Relaxed structures: BN

In a sheet of BN, every B atom was replaced by Al or Ga. Each began in the structure of BN, and the atoms and the in-plane lattice relaxed within its symmetry.

A sheet of GaN, relaxed in LDA (VASP):
2
Lattice="3.1577 -0.0023 0 -1.5769 2.7358 0 0 0 13" pbc="T T F"
Ga 0 0 6.5
N 0.001 1.823 6.5
